Computed properties of TiWO5 (C2)

This crystal was derived from HfWO5 (C2; itself made from Ta2O5 by substitution) by replacing Hf by Ti.

We optimised the atoms and lattice with plane-wave r2SCAN in VASP, keeping the symmetry. We then ran the hybrid HSE06 (VASP) on the result. For comparison we relaxed it with PBEsol (Quantum ESPRESSO).

Computing times, on virtual CPUs of a shared AMD EPYC server
Method | k-points | One run
r2SCAN (VASP) | 5×5×5 | not given
r2SCAN (GPAW) | 5×5×5 | 15 min on 8 CPUs
PBEsol (Quantum ESPRESSO) | 5×5×5 | not given
mBJ (VASP) | 5×5×5 | not given
HSE06 (VASP) | 3×3×3 | not given
One run is the wall time to compute the 14-atom cell from scratch, at fixed geometry with those k-points, plus any analysis of its bands, orbitals and charges, which differs between methods.

Spin-orbit coupling is left out of the properties listed below, though the crystal holds W.

Property | Method and value
Band gap (eV) | r2SCAN gives 2.54, HSE06 gives 3.44, PBEsol gives 2.22
Formation energy (eV/atom) | r2SCAN gives −2.709, PBEsol gives −2.561
Volume per atom (Å³) | r2SCAN gives 11.23, PBEsol gives 11.10

In r2SCAN the valence edge is mainly O p; the conduction edge is mainly W d and Ti d.

At 0 K, the machine-learned potential PET-OMat-S+D3(BJ) finds no imaginary vibration in a supercell of 28 atoms.

The crystal is monoclinic (C2). Its primitive cell in fractional coordinates:
a, b, c = 6.694, 6.694, 5.406 Å; α, β, γ = 102.28°, 102.28°, 41.82°
O 0.905 0.095 0
O 0.1111 0.8889 0.5
O 0.3432 0.4394 0.774
O 0.5606 0.6568 0.226
O 0.6738 0.5471 0.7357
O 0.4529 0.3262 0.2643
O 0.8677 0.7239 0.1139
O 0.2761 0.1323 0.8861
O 0.1369 0.2716 0.3722
O 0.7284 0.8631 0.6278
Ti 0.09 0.6299 0.481
Ti 0.3701 0.91 0.519
W 0.883 0.3986 0.0298
W 0.6014 0.117 0.9702

Ti has 6 O at 1.82 to 2.13 Å; W has 6 O at 1.77 to 2.06 Å.